Relaxed structures: LiLaAu4Ge4

In LiLaAu4Ge4, every Au atom was replaced by Cu, Zn or Ag. Each began in the structure of LiLaAu4Ge4, and the atoms and the lattice relaxed within its symmetry.

LiLaZn4Ge4 (P4mm), held on the lattice of LiLaAu4Ge4, relaxed in PBEsol (VASP):
{"group": "P4mm", "cell": {"a": 4.349, "c": 10.687}, "sites": [["Ge", "1a", 0, 0, 0.8672], ["Ge", "1b", 0.5, 0.5, 0.1373], ["Ge", "2c", 0, 0.5, 0.4992], ["La", "1a", 0, 0, 0.2404], ["Li", "1b", 0.5, 0.5, 0.7665], ["Zn", "1a", 0, 0, 0.6374], ["Zn", "1b", 0.5, 0.5, 0.3665], ["Zn", "2c", 0, 0.5, 0.9931]]}
